Relaxed structures from a DFT study of Hf on W's site in WO3 (P21/c)

They can include metastable forms and reference structures, such as a clean host or a free molecule. Learned potentials proposed many of the starting structures, and made any amorphous part.

A periodic cell (HfO120W39, charge -1, atomic moments summing to 0.8 μB), relaxed in r2SCAN:
160
Lattice="5.0934 -10.3897 7.7434 -10.3788 -5.1948 -7.7494 5.4774 -10.3897 -7.7316" pbc="T T T"
Hf -3.657 -14.392 -13.632
O -1.038 -16.567 -11.553
O -3.711 -14.702 -11.568
O -6.327 -11.357 -11.555
W 1.546 -14.192 -9.952
O 0.008 -18.404 -9.902
O -2.594 -17.988 -9.938
W -3.738 -14.189 -9.871
O -5.27 -13.198 -9.902
O 0.009 -13.199 -9.922
O -2.583 -12.799 -9.947
W -1.07 -21.978 -9.396
O -2.228 -20.582 -9.437
W -1.057 -16.798 -9.397
O -4.836 -15.793 -9.355
O 0.46 -15.8 -9.431
O -2.221 -15.4 -9.386
W -6.357 -11.594 -9.406
W -1.05 -11.596 -9.407
O -4.833 -10.598 -9.424
O 0.467 -10.595 -9.394
O -7.518 -10.197 -9.427
O -2.227 -10.208 -9.447
O 1.527 -19.162 -7.779
O 1.509 -13.962 -7.805
O -3.756 -13.931 -7.78
O -3.779 -8.771 -7.811
O -1.174 -22.38 -7.691
O -1.109 -17.215 -7.689
O 4.146 -12.051 -7.708
O -6.424 -12.017 -7.701
O -1.151 -12.011 -7.703
O -6.388 -6.871 -7.721
O -0.098 -20.534 -6.058
W 1.443 -19.582 -6.072
O -2.662 -15.755 -6.063
O 5.208 -15.385 -6.062
W -3.835 -14.377 -6.064
W 1.473 -14.335 -6.085
O -5.38 -10.175 -6.074
O 5.045 -10.229 -6.081
O -0.121 -10.145 -6.079
W 1.437 -9.194 -6.076
W -3.873 -9.143 -6.092
O -7.89 -5.517 -6.142
O 2.608 -20.977 -6.031
O 2.609 -15.77 -6.049
O -0.063 -15.366 -6.044
O -2.698 -10.557 -6.034
O 2.529 -10.619 -6.014
O -5.336 -5 -6.049
O 0.342 -23.07 -5.604
O -2.307 -18.345 -5.561
O 2.943 -13.175 -5.576
O -4.922 -12.772 -5.574
O 0.343 -12.761 -5.594
O -2.313 -7.975 -5.551
O -4.898 -7.576 -5.601
O 0.367 -7.565 -5.566
O 3.067 -23.56 -5.471
W -1.204 -22.15 -5.527
O 2.973 -18.377 -5.534
O 0.388 -17.961 -5.545
W -1.131 -16.954 -5.53
W 4.109 -16.968 -5.524
O -2.333 -13.152 -5.527
O 5.657 -12.807 -5.532
W -6.446 -11.772 -5.531
W -1.182 -11.747 -5.534
W 4.162 -11.749 -5.518
O -7.566 -8.07 -5.511
O 2.95 -7.982 -5.536
W -6.508 -6.593 -5.533
W -1.162 -6.58 -5.527
O -3.903 -14.63 -3.952
O 1.403 -19.82 -3.916
O 1.4 -14.602 -3.914
O 6.667 -14.632 -3.897
O -3.903 -9.412 -3.917
O 1.377 -9.411 -3.913
O -3.889 -4.221 -3.927
O 4.13 -21.712 -3.808
O 4.078 -16.555 -3.814
O -1.214 -16.545 -3.818
O -6.475 -11.368 -3.816
O 4.083 -11.381 -3.795
O -1.176 -11.331 -3.826
O -1.209 -6.165 -3.816
O -2.748 -12.794 -2.299
W 1.359 -19.397 -2.21
W 6.651 -19.394 -2.196
O -0.18 -18.398 -2.205
O 5.119 -18.391 -2.162
O -2.787 -17.987 -2.194
O 2.51 -17.999 -2.195
O 7.81 -17.996 -2.196
W -3.896 -14.195 -2.231
W 1.355 -14.196 -2.207
W 6.63 -14.188 -2.197
O -0.179 -13.202 -2.176
O 5.098 -13.198 -2.169
O 2.5 -12.799 -2.184
W -3.933 -9.004 -2.211
W 1.348 -8.999 -2.206
O -0.183 -8.004 -2.168
O -2.781 -7.605 -2.198
O 2.505 -7.602 -2.198
W 1.347 -3.805 -2.207
O -0.186 -2.821 -2.193
O -2.783 -2.407 -2.221
O -5.43 -13.203 -2.115
O 8.152 -20.595 -1.683
W -1.241 -16.817 -1.669
W 4.037 -16.796 -1.655
O -5.02 -15.809 -1.718
O 0.264 -15.8 -1.68
O 5.553 -15.79 -1.657
O -2.418 -15.393 -1.675
O 2.866 -15.405 -1.694
W -1.251 -11.603 -1.672
W 4.027 -11.598 -1.653
O -5.022 -10.598 -1.668
O 0.267 -10.595 -1.664
O -2.426 -10.215 -1.702
O 2.861 -10.204 -1.696
W -1.258 -6.404 -1.665
O 0.266 -5.404 -1.673
O -2.422 -5.007 -1.697
O -3.854 -13.971 -0.171
O 1.316 -13.97 -0.053
O 1.345 -8.737 -0.053
O 6.626 -19.159 -0.04
O 3.958 -17.208 0.05
O 6.597 -13.933 -0.049
O -1.338 -12.021 0.034
O -1.331 -6.821 0.041
O 1.326 -3.567 -0.034
O 3.934 -12.028 0.052
O -0.262 -10.146 1.64
O 2.436 -15.757 1.691
O 7.69 -15.738 1.689
O 5.023 -15.356 1.688
W 1.247 -14.379 1.659
W 6.529 -14.336 1.663
O 2.413 -10.567 1.689
O 5.022 -10.176 1.655
W 1.255 -9.156 1.653
O 2.398 -5.418 1.697
W 1.252 -3.998 1.669
O 2.796 -13.182 2.204
O 0.232 -12.736 2.158
O 5.469 -12.748 2.185
W -1.321 -11.768 2.218
W 3.915 -11.769 2.206
O 2.785 -7.984 2.214
O 0.177 -7.568 2.172
O 6.5 -14.605 3.83
O 1.2 -9.419 3.827
O 3.874 -11.345 3.911
W 3.846 -11.603 6.074

A periodic cell (HfO120W39, charge +1, atomic moments summing to 0.8 μB), relaxed in r2SCAN:
160
Lattice="5.0934 -10.3897 7.7434 -10.3788 -5.1948 -7.7494 5.4774 -10.3897 -7.7316" pbc="T T T"
Hf -3.427 -14.267 -13.374
O -1.008 -16.574 -11.546
O -3.752 -14.811 -11.506
O -6.322 -11.278 -11.541
O -2.578 -18.011 -9.951
O -2.564 -12.824 -9.973
O 0.031 -18.408 -9.899
W 1.538 -14.219 -9.933
O -5.252 -13.183 -9.911
O 0.025 -13.196 -9.902
W -3.743 -14.171 -9.806
O -2.223 -10.225 -9.46
W -1.057 -21.99 -9.397
O -2.232 -20.61 -9.444
W -1.065 -16.818 -9.387
O 0.457 -15.801 -9.397
O -2.223 -15.424 -9.363
W -6.369 -11.569 -9.403
W -1.027 -11.581 -9.4
O -4.833 -10.589 -9.401
O 0.487 -10.584 -9.367
O -7.529 -10.192 -9.413
O -4.863 -15.79 -9.321
O 1.557 -19.169 -7.781
O 1.525 -13.978 -7.767
O -3.755 -13.92 -7.798
O -3.737 -8.765 -7.812
O -1.114 -22.407 -7.692
O -1.142 -17.278 -7.691
O -6.438 -12.023 -7.705
O -1.141 -12.011 -7.702
O 4.172 -11.969 -7.669
O -6.415 -6.873 -7.716
O 0.253 -25.107 -7.23
O -0.153 -15.41 -6.151
O -0.063 -20.55 -6.073
W 1.486 -19.577 -6.074
O -2.707 -15.797 -6.087
O 5.174 -15.326 -6.055
W -3.846 -14.408 -6.079
W 1.347 -14.435 -6.077
O 2.871 -10.465 -6.053
O 0.085 -10.258 -6.082
O -5.34 -10.188 -6.111
W -3.847 -9.118 -6.097
W 1.478 -9.111 -6.078
O -7.916 -5.523 -6.091
O -5.343 -4.983 -6.053
O 2.643 -20.974 -6.015
O 2.558 -15.795 -6.016
O -2.61 -10.525 -6.033
O 5.67 -12.645 -5.652
O -2.324 -13.173 -5.576
O -4.928 -12.775 -5.583
O 0.352 -12.816 -5.579
W -6.412 -11.729 -5.551
O -4.889 -7.586 -5.627
O 0.374 -7.606 -5.624
O 3.195 -23.516 -5.524
O 0.353 -23.106 -5.457
W -1.153 -22.108 -5.497
O -2.329 -18.394 -5.516
O 2.986 -18.371 -5.536
O 0.375 -17.975 -5.55
W -1.168 -17.025 -5.533
W 4.128 -16.953 -5.529
W 3.991 -11.902 -5.528
W -1.189 -11.774 -5.545
O -7.571 -8.065 -5.493
O -2.301 -7.979 -5.533
O 2.963 -7.914 -5.504
W -6.518 -6.592 -5.529
W -1.182 -6.562 -5.548
O 2.945 -13.291 -5.411
O -3.853 -14.603 -4.002
O 1.395 -19.824 -3.924
O 1.299 -14.666 -3.923
O 6.632 -14.592 -3.92
O -3.905 -9.425 -3.934
O 1.424 -9.419 -3.941
O -3.894 -4.207 -3.912
O 4.198 -21.681 -3.802
O 4.095 -16.557 -3.817
O -1.225 -16.542 -3.843
O -1.211 -11.396 -3.829
O 4.112 -11.37 -3.847
O -6.462 -11.329 -3.846
O -1.163 -6.176 -3.839
W -3.948 -14.234 -2.288
W 1.348 -19.395 -2.221
W 6.648 -19.378 -2.218
O -0.174 -18.39 -2.202
O 5.119 -18.393 -2.163
O -2.79 -18.009 -2.227
O 2.521 -18.014 -2.213
O 7.811 -17.992 -2.219
W 1.331 -14.217 -2.222
W 6.629 -14.199 -2.207
O -5.463 -13.221 -2.216
O -0.193 -13.205 -2.164
O 5.105 -13.196 -2.166
O 2.496 -12.832 -2.245
W -3.923 -9.015 -2.228
W 1.375 -9 -2.235
O -0.155 -8.007 -2.18
O -2.754 -7.625 -2.219
O 2.533 -7.603 -2.23
W 1.327 -3.812 -2.22
O -0.205 -2.835 -2.171
O -2.778 -2.416 -2.158
O -2.802 -12.849 -2.097
O -5.018 -15.841 -1.827
O 8.168 -20.586 -1.697
W -1.276 -16.814 -1.662
W 4.024 -16.798 -1.667
O 0.231 -15.796 -1.665
O 5.54 -15.788 -1.667
O -2.466 -15.42 -1.671
O 2.843 -15.42 -1.715
W -1.233 -11.602 -1.658
W 4.025 -11.614 -1.66
O -5.01 -10.612 -1.683
O 0.269 -10.586 -1.7
O -2.423 -10.231 -1.719
O 2.851 -10.223 -1.723
W -1.249 -6.421 -1.664
O 0.271 -5.416 -1.671
O -2.413 -5.026 -1.719
O 1.329 -13.982 -0.054
O 6.608 -13.942 -0.055
O 1.395 -8.723 -0.067
O 6.676 -19.135 -0.044
O 3.94 -17.212 0.04
O -4.159 -14.113 -0.046
O 3.898 -12.044 0.039
O -1.337 -6.812 0.045
O 1.329 -3.56 -0.048
O -1.261 -11.963 0.059
W 6.523 -14.368 1.647
O 5.003 -10.169 1.646
O -0.247 -10.079 1.641
W 1.342 -9.102 1.641
O 2.424 -15.781 1.715
O 7.701 -15.74 1.673
O 5.013 -15.379 1.651
W 1.24 -14.375 1.656
O 2.408 -10.57 1.68
O 2.382 -5.384 1.688
W 1.246 -3.966 1.658
O 0.192 -7.535 2.146
O 2.817 -13.221 2.193
O 0.305 -12.695 2.162
O 5.473 -12.749 2.157
W 3.914 -11.803 2.193
W -1.19 -11.644 2.213
O 2.791 -7.961 2.214
O 6.456 -14.623 3.817
O 1.199 -9.411 3.811
O 3.849 -11.387 3.899
W 3.816 -11.613 6.067

A periodic cell (HfO48W15, charge +2), relaxed in r2SCAN:
64
Lattice="0 -10.3897 0 10.5708 0 0.0118 5.0934 -5.1948 7.7434" pbc="T T T"
O 9.558 -6.965 0.064
O 6.576 -3.541 0.055
O 4.893 -10.129 1.633
W 6.41 -8.975 1.611
O 7.704 -5.521 1.568
W 1.076 -3.828 1.607
O 7.566 -10.584 1.668
O 10.316 -10.279 1.728
O 2.393 -5.293 1.671
O 10.268 -5.043 1.721
O 5.053 -4.896 1.71
Hf 1.272 -9.026 1.91
O 2.705 -2.592 1.899
W 4.128 -1.475 1.891
O 8.124 -8.059 2.015
W 9.047 -11.56 2.114
O 2.995 -7.99 2.067
O 5.51 -7.48 2.054
W 3.808 -6.369 2.12
W 6.698 -4.132 2.102
O 8.037 -2.835 2.106
O 10.606 -2.436 2.092
W 9.229 -6.618 2.179
O 5.482 -2.385 2.448
O 10.793 -7.523 2.451
O 12.576 -10.848 3.421
O 3.469 -11.088 3.627
O 6.495 -9.292 3.732
O 11.865 -4.068 3.741
O 9.059 -11.337 3.854
O 12.212 -9.569 3.91
O 9.011 -6.23 3.888
O 3.825 -6.118 3.856
O 6.657 -4.377 3.86
O 4.963 -13.244 5.451
O 10.2 -13.158 5.471
O 7.609 -12.82 5.53
W 6.383 -8.964 5.458
O 10.265 -8.052 5.509
O 4.876 -7.974 5.471
W 11.721 -3.74 5.462
O 12.913 -12.741 5.6
O 7.602 -7.606 5.621
O 12.853 -7.628 5.584
O 5.317 -10.615 5.829
O 10.641 -5.403 5.832
W 6.637 -14.311 5.885
O 10.643 -10.565 5.939
W 9.29 -6.597 5.885
W 9.082 -11.545 5.988
O 7.896 -10.192 5.979
W 14.35 -6.372 6.02
O 5.331 -5.408 5.999
O 8.018 -5.076 6.045
O 13.198 -4.974 5.995
W 4.003 -11.839 6.084
W 11.939 -9.121 6.103
O 13.311 -10.278 6.259
O 11.586 -13.971 7.615
O 6.236 -8.823 7.609
O 6.479 -14.01 7.652
O 9.079 -11.89 7.707
O 9.277 -6.818 7.741
O 14.293 -6.757 7.733

A periodic cell (HfO48W15, charge +2), relaxed in HSE06:
64
Lattice="0 -10.3897 0 10.5708 0 0.0118 5.0934 -5.1948 7.7434" pbc="T T T"
O 3.792 -6.78 0.049
O 4.156 -1.566 0.041
O 9.38 -6.755 0.054
O 2.866 -9.072 0.954
O 2.527 -10.347 1.44
O 10.133 -10.172 1.529
O 7.654 -5.339 1.526
W 6.535 -9.172 1.647
W 1.205 -3.978 1.641
O 2.358 -5.371 1.748
O 5.01 -4.907 1.691
W 6.658 -3.85 1.662
O 7.626 -10.587 1.754
O 5.024 -10.187 1.821
O 10.222 -4.894 1.793
O 5.464 -7.514 2.015
O 2.666 -2.612 1.978
O 8.051 -7.945 2.051
W 4.061 -6.391 2.083
O 8.016 -2.757 2.146
O 10.669 -2.357 2.099
W 3.974 -11.766 2.202
W 9.258 -11.654 2.18
Hf 11.566 -9.084 2.229
O 2.942 -8.213 2.163
O 10.719 -7.346 2.244
W 9.109 -6.486 2.206
O 5.413 -2.431 2.28
O 6.561 -4.36 3.719
O 6.498 -9.226 3.795
O 3.867 -6.247 3.81
O 11.784 -4.025 3.795
O 3.753 -11.443 3.903
O 9.186 -11.354 3.895
O 8.938 -6.178 3.902
O 11.66 -9.691 4.042
W 6.586 -4.001 5.408
W 6.391 -8.957 5.511
O 12.888 -7.694 5.504
W 11.681 -3.764 5.513
O 10.206 -13.103 5.594
O 7.59 -12.918 5.554
O 10.229 -7.981 5.565
O 4.898 -7.937 5.562
O 5.031 -13.245 5.703
O 12.926 -12.839 5.68
O 7.604 -7.638 5.695
W 11.878 -9.132 5.755
O 5.252 -10.553 5.893
O 7.814 -10.288 5.942
O 10.527 -5.324 5.876
O 13.12 -5.086 5.921
W 14.537 -11.795 6.075
W 9.051 -11.577 6.082
W 9.225 -6.563 6.058
W 14.356 -6.385 6.052
O 5.255 -5.317 6.064
O 7.833 -5.09 6.107
O 10.485 -10.527 6.228
O 13.174 -10.282 6.152
O 11.623 -14.098 7.672
O 6.305 -8.894 7.668
O 11.636 -8.637 7.699
O 14.224 -6.788 7.73

A periodic cell (HfO48W15, charge +1, net moment 1 μB), relaxed in HSE06:
64
Lattice="0 -10.3897 0 10.5708 0 0.0118 5.0934 -5.1948 7.7434" pbc="T T T"
O 4.017 -1.613 0.045
O 3.813 -6.828 0.06
O 9.321 -6.759 0.097
O 9.197 -1.574 0.053
O 10.583 -9.521 0.517
O 5.001 -5.01 1.561
O 2.586 -10.639 1.669
W 6.537 -9.058 1.702
O 7.701 -5.307 1.675
W 6.463 -3.996 1.656
W 1.228 -3.868 1.696
O 8.036 -10.424 1.799
O 5.235 -10.28 1.759
O 2.402 -5.363 1.833
O 10.313 -4.893 1.772
O 5.465 -7.575 2.023
O 10.785 -2.188 1.996
O 5.482 -2.438 2.149
W 9.07 -11.866 2.236
W 3.914 -11.772 2.235
Hf 11.943 -9.148 2.154
O 8.05 -7.88 2.207
W 3.873 -6.485 2.193
O 2.805 -2.824 2.207
O 2.904 -7.989 2.28
O 10.717 -7.481 2.31
W 9.215 -6.507 2.271
O 8.034 -2.856 2.301
O 6.512 -9.336 3.827
O 6.42 -4.276 3.76
O 11.713 -4.077 3.847
O 9.26 -11.481 3.931
O 3.892 -11.413 3.938
O 3.989 -6.198 3.896
O 11.62 -9.666 4.027
O 9.079 -6.101 3.963
W 6.392 -3.843 5.447
W 6.544 -9.079 5.547
O 12.903 -7.7 5.518
O 4.916 -13.215 5.577
O 7.579 -12.903 5.567
O 12.927 -12.853 5.637
O 10.215 -7.963 5.596
O 7.621 -7.641 5.611
W 11.825 -3.874 5.571
O 10.242 -13.192 5.732
W 11.675 -8.989 5.704
O 4.936 -8.035 5.664
O 7.895 -10.313 5.931
O 13.178 -5.141 5.91
O 5.312 -10.577 6.024
O 5.302 -5.421 5.988
O 10.558 -5.348 6.043
W 9.169 -11.717 6.11
W 14.402 -11.59 6.133
O 13.18 -10.276 6.117
W 14.468 -6.527 6.071
W 9.073 -6.36 6.112
O 7.834 -5.041 6.129
O 10.531 -10.562 6.239
O 6.156 -14.111 7.731
O 11.796 -14.077 7.724
O 6.469 -8.86 7.722
O 11.723 -8.715 7.696

A periodic cell (HfO48W15), relaxed in HSE06:
64
Lattice="0 -10.3897 0 10.5708 0 0.0118 5.0934 -5.1948 7.7434" pbc="T T T"
O 3.928 -6.69 0.135
O 9.153 -1.55 0.055
O 2.303 -9.501 0.361
O 2.297 -10.691 1.213
W 6.564 -3.882 1.637
O 4.879 -10.09 1.692
W 6.45 -9.132 1.671
O 7.678 -5.311 1.656
O 5.042 -4.878 1.732
O 10.26 -4.933 1.687
W 1.183 -3.93 1.655
O 7.548 -10.544 1.788
O 10.09 -10.164 1.775
O 2.422 -5.24 1.799
O 10.68 -7.435 1.879
Hf 11.775 -9.068 2.006
W 3.906 -11.72 2.131
O 7.993 -7.942 2.112
W 9.13 -6.541 2.121
O 7.942 -2.709 2.146
O 2.659 -2.631 2.096
O 5.378 -2.331 2.132
O 5.437 -7.502 2.167
O 10.626 -2.378 2.173
W 9.189 -11.663 2.264
W 3.949 -6.454 2.298
O 2.791 -7.789 2.43
O 6.405 -9.323 3.829
O 9.218 -6.281 3.836
O 6.485 -4.148 3.823
O 11.714 -4.108 3.835
O 3.813 -11.375 3.856
O 11.88 -9.619 3.941
O 9.081 -11.437 3.991
O 4.016 -6.018 3.997
W 6.41 -8.978 5.538
O 10.286 -8.06 5.488
O 12.94 -7.631 5.541
W 6.641 -4.036 5.532
W 11.692 -3.768 5.54
O 12.904 -12.813 5.558
W 11.945 -9.128 5.648
O 4.945 -7.912 5.624
O 7.668 -7.702 5.576
O 5.017 -13.248 5.738
O 10.191 -13.159 5.651
O 7.597 -12.943 5.826
O 7.984 -5.209 5.752
W 3.971 -11.797 6.007
O 5.289 -10.572 5.977
O 7.848 -10.283 6.027
W 9.31 -6.614 5.982
O 10.641 -5.398 5.965
O 13.195 -5.007 6.024
O 10.569 -10.562 6.115
O 13.247 -10.254 6.085
W 14.396 -6.345 6.119
W 9.092 -11.575 6.164
O 5.353 -5.325 6.217
O 11.636 -14 7.701
O 14.287 -11.962 7.725
O 6.36 -8.805 7.684
O 11.678 -8.725 7.658
O 9.196 -6.845 7.698

A periodic cell (HfO48W15, charge -1, net moment 1 μB), relaxed in HSE06:
64
Lattice="0 -10.3897 0 10.5708 0 0.0118 5.0934 -5.1948 7.7434" pbc="T T T"
O 3.946 -6.775 0.019
O 9.203 -6.747 0.031
O 3.981 -1.607 0.009
O 2.498 -10.675 1.634
W 6.529 -3.885 1.649
O 5.026 -10.182 1.73
O 10.154 -10.237 1.658
W 6.529 -9.216 1.666
O 2.433 -5.382 1.734
O 7.715 -5.312 1.696
O 5.061 -4.961 1.66
O 10.306 -4.963 1.712
W 1.252 -4.016 1.66
O 7.66 -10.592 1.772
Hf 1.222 -9.148 1.856
O 5.508 -7.553 2.116
O 10.682 -7.45 2.082
O 8.055 -2.759 2.136
O 5.461 -2.36 2.068
W 3.843 -11.773 2.201
W 9.279 -11.755 2.208
O 8.038 -7.97 2.17
O 2.885 -7.948 2.217
W 3.99 -6.565 2.204
W 9.125 -6.546 2.208
O 2.803 -2.851 2.196
O 10.772 -2.41 2.152
O 6.476 -9.361 3.839
O 6.465 -4.171 3.776
O 3.886 -11.435 3.924
O 9.236 -11.416 3.926
O 11.74 -9.463 3.916
O 3.959 -6.166 3.91
O 9.116 -6.189 3.925
O 11.764 -4.194 3.852
O 7.642 -12.81 5.464
W 6.457 -9.005 5.543
O 12.895 -7.618 5.538
W 6.488 -3.791 5.486
O 10.232 -13.194 5.626
O 12.912 -12.828 5.577
W 11.736 -8.976 5.606
O 4.923 -8.01 5.594
O 10.201 -7.988 5.587
O 7.599 -7.62 5.585
W 11.757 -3.814 5.553
O 4.96 -13.195 5.659
O 5.331 -10.582 6.033
O 7.931 -10.249 5.98
O 13.222 -10.226 6.019
O 5.34 -5.381 6.012
O 10.602 -5.387 6.027
O 13.214 -5.058 6
O 7.916 -5.023 6.025
W 9.143 -11.607 6.059
W 14.41 -11.592 6.074
O 10.615 -10.571 6.088
W 9.125 -6.407 6.062
W 14.445 -6.405 6.059
O 6.522 -13.96 7.554
O 11.711 -14.053 7.692
O 6.432 -8.835 7.693
O 11.717 -8.762 7.66
O 14.341 -6.805 7.75

A periodic cell (HfO48W15, charge -2), relaxed in HSE06:
64
Lattice="0 -10.3897 0 10.5708 0 0.0118 5.0934 -5.1948 7.7434" pbc="T T T"
O 3.963 -6.781 0.034
O 9.248 -6.79 0.03
O 4.002 -1.638 0.021
O 9.242 -1.635 0.025
O 2.493 -10.693 1.627
Hf 1.242 -9.116 1.647
O 5.033 -10.186 1.729
O 10.174 -10.247 1.655
W 6.532 -9.211 1.674
O 2.435 -5.386 1.732
O 7.729 -5.307 1.715
O 5.06 -4.976 1.706
O 10.318 -4.976 1.716
W 1.261 -4.011 1.671
W 6.535 -3.895 1.704
O 7.671 -10.582 1.767
O 5.504 -7.565 2.146
O 5.446 -2.367 2.131
W 3.835 -11.768 2.209
W 9.287 -11.746 2.222
O 8.037 -7.969 2.169
O 2.88 -7.949 2.206
O 10.687 -7.462 2.175
W 3.987 -6.567 2.222
W 9.149 -6.555 2.226
O 2.794 -2.858 2.218
O 8.057 -2.74 2.171
O 10.768 -2.421 2.172
O 6.485 -9.378 3.845
O 3.836 -11.369 3.916
O 9.242 -11.387 3.937
O 11.769 -9.435 3.885
O 3.932 -6.178 3.927
O 9.113 -6.188 3.936
O 6.496 -4.17 3.856
O 11.766 -4.212 3.859
O 4.896 -13.154 5.504
O 7.654 -12.788 5.495
W 6.456 -9.01 5.549
W 6.452 -14.134 5.601
O 10.227 -13.197 5.623
O 12.891 -12.832 5.589
W 11.737 -9.002 5.566
O 4.939 -8.006 5.598
O 10.218 -7.996 5.573
O 7.616 -7.645 5.589
O 12.91 -7.637 5.562
W 11.744 -3.824 5.561
O 5.329 -10.578 6.038
O 7.931 -10.248 6.012
O 13.209 -10.25 6.048
O 5.316 -5.391 6.03
O 10.622 -5.393 6.04
O 7.943 -5.065 6.013
O 13.21 -5.058 6.028
W 9.135 -11.611 6.073
W 14.415 -11.61 6.072
O 10.614 -10.574 6.084
W 9.127 -6.408 6.075
W 14.426 -6.415 6.079
O 6.42 -13.924 7.493
O 11.703 -14.037 7.702
O 6.432 -8.827 7.704
O 11.697 -8.772 7.717

A periodic cell (HfO48W15, charge +2), relaxed in DD-RSH-CAM:
64
Lattice="0 -10.3897 0 10.5708 0 0.0118 5.0934 -5.1948 7.7434" pbc="T T T"
O 3.769 -6.724 0.04
O 9.388 -6.704 0.042
O 4.159 -1.514 0.031
O 2.924 -9.067 0.99
O 2.558 -10.313 1.496
O 10.172 -10.2 1.562
W 6.529 -9.194 1.649
O 7.685 -5.295 1.56
W 1.208 -4.001 1.645
O 5.044 -4.942 1.717
W 6.657 -3.834 1.668
O 7.66 -10.548 1.825
O 5.052 -10.223 1.847
O 2.384 -5.353 1.805
O 10.258 -4.924 1.829
O 2.647 -2.591 1.937
O 8.012 -7.906 2.01
O 5.432 -7.55 1.959
O 10.642 -2.389 2.035
O 2.929 -8.205 2.12
W 4.076 -6.397 2.077
O 7.987 -2.716 2.105
W 3.956 -11.782 2.188
W 9.274 -11.663 2.174
Hf 11.572 -9.069 2.248
O 10.668 -7.372 2.219
W 9.083 -6.491 2.207
O 5.381 -2.461 2.239
O 6.571 -4.317 3.718
O 6.475 -9.154 3.804
O 3.89 -6.304 3.794
O 11.767 -3.951 3.804
O 3.746 -11.506 3.882
O 9.226 -11.418 3.882
O 8.913 -6.215 3.896
O 11.622 -9.634 4.064
W 6.593 -4.001 5.405
W 6.399 -8.954 5.518
O 12.94 -7.755 5.547
W 11.69 -3.761 5.519
O 7.655 -12.978 5.572
O 4.953 -7.887 5.626
O 10.277 -7.911 5.592
O 5.097 -13.189 5.739
O 10.271 -13.045 5.658
O 12.982 -12.902 5.718
O 7.651 -7.698 5.735
O 5.185 -10.504 5.848
W 11.882 -9.145 5.778
O 10.458 -5.26 5.841
O 13.061 -5.146 5.848
O 7.756 -10.356 5.869
W 14.349 -6.377 6.039
O 5.194 -5.259 6.006
W 14.549 -11.797 6.078
W 9.044 -11.573 6.081
O 13.112 -10.345 6.128
W 9.23 -6.552 6.059
O 7.764 -5.146 6.09
O 10.418 -10.464 6.21
O 11.643 -14.178 7.682
O 6.324 -8.979 7.678
O 11.629 -8.675 7.704
O 14.21 -6.708 7.714

A periodic cell (HfO48W15, charge +1, net moment 1 μB), relaxed in DD-RSH-CAM:
64
Lattice="0 -10.3897 0 10.5708 0 0.0118 5.0934 -5.1948 7.7434" pbc="T T T"
O 4.025 -1.541 0.042
O 9.187 -1.519 0.043
O 3.815 -6.757 0.051
O 9.328 -6.693 0.091
O 10.627 -9.574 0.515
O 5.05 -5.054 1.594
O 2.635 -10.588 1.722
W 6.54 -9.067 1.708
O 7.74 -5.264 1.728
W 6.469 -3.996 1.657
W 1.23 -3.871 1.702
O 8.082 -10.387 1.847
O 5.283 -10.316 1.82
O 10.351 -4.918 1.831
O 2.444 -5.313 1.888
O 5.426 -7.619 1.982
O 10.753 -2.21 1.957
Hf 11.94 -9.132 2.14
O 5.442 -2.477 2.094
W 9.067 -11.861 2.234
W 3.914 -11.771 2.235
O 2.857 -7.931 2.205
O 8.019 -7.842 2.151
W 3.877 -6.48 2.188
O 2.772 -2.779 2.161
O 10.676 -7.513 2.268
W 9.208 -6.511 2.268
O 7.989 -2.805 2.253
O 6.508 -9.259 3.843
O 6.414 -4.215 3.765
O 3.894 -11.479 3.936
O 9.266 -11.545 3.926
O 4.003 -6.27 3.886
O 11.711 -4.002 3.862
O 11.609 -9.601 4.014
O 9.075 -6.175 3.959
W 6.395 -3.841 5.453
O 4.967 -13.168 5.623
O 7.624 -12.958 5.613
W 6.547 -9.081 5.555
O 10.268 -7.919 5.636
O 12.945 -7.754 5.551
W 11.828 -3.877 5.581
O 12.973 -12.91 5.699
W 11.679 -8.991 5.702
O 4.983 -7.987 5.719
O 7.67 -7.7 5.676
O 10.287 -13.15 5.785
O 7.841 -10.368 5.883
O 13.122 -5.196 5.859
O 5.259 -10.529 5.984
O 5.237 -5.368 5.955
O 10.504 -5.302 5.996
W 9.164 -11.713 6.108
W 14.399 -11.586 6.133
O 13.133 -10.332 6.065
W 14.46 -6.523 6.073
W 9.071 -6.359 6.11
O 7.785 -5.101 6.075
O 10.479 -10.518 6.191
O 6.173 -14.181 7.729
O 11.79 -14.153 7.74
O 6.459 -8.925 7.739
O 11.731 -8.785 7.695

A periodic cell (HfO48W15), relaxed in DD-RSH-CAM:
64
Lattice="0 -10.3897 0 10.5708 0 0.0118 5.0934 -5.1948 7.7434" pbc="T T T"
O 9.155 -1.486 0.04
O 3.92 -6.623 0.112
O 2.35 -9.574 0.422
O 2.335 -10.696 1.315
W 6.572 -3.874 1.634
O 4.912 -10.127 1.742
W 6.449 -9.151 1.673
O 7.721 -5.266 1.703
W 1.199 -3.948 1.666
O 10.127 -10.193 1.802
O 2.454 -5.223 1.848
O 10.308 -4.97 1.752
O 5.086 -4.909 1.753
O 7.579 -10.508 1.852
O 10.631 -7.478 1.852
Hf 11.786 -9.049 2.001
W 3.9 -11.742 2.138
O 7.96 -7.902 2.055
O 5.409 -7.531 2.104
W 9.119 -6.544 2.126
O 7.926 -2.671 2.082
O 2.657 -2.644 2.079
O 5.362 -2.358 2.085
O 10.616 -2.401 2.115
W 9.21 -11.671 2.253
W 3.963 -6.457 2.283
O 2.774 -7.756 2.374
O 6.398 -9.243 3.837
O 9.198 -6.343 3.835
O 6.473 -4.076 3.808
O 3.809 -11.435 3.852
O 11.85 -9.531 3.94
O 11.703 -4.047 3.851
O 9.106 -11.504 3.972
O 4.041 -6.084 3.98
W 6.411 -8.977 5.543
O 10.32 -7.999 5.547
W 6.63 -4.026 5.505
W 11.691 -3.766 5.55
O 12.946 -12.867 5.613
O 7.7 -7.751 5.636
O 12.985 -7.677 5.578
O 10.24 -13.11 5.699
W 11.938 -9.12 5.651
O 4.991 -7.866 5.68
O 7.906 -5.252 5.709
O 5.059 -13.188 5.775
O 7.641 -12.999 5.857
O 5.224 -10.517 5.929
O 10.57 -5.344 5.931
W 3.966 -11.786 6.013
O 7.789 -10.344 5.954
O 13.175 -10.308 6.039
W 9.291 -6.597 5.99
O 13.15 -5.064 5.959
W 9.085 -11.569 6.147
O 10.505 -10.507 6.068
W 14.397 -6.34 6.109
O 5.304 -5.259 6.177
O 11.64 -14.086 7.706
O 14.301 -11.884 7.722
O 6.37 -8.885 7.699
O 11.68 -8.777 7.66
O 9.184 -6.784 7.697
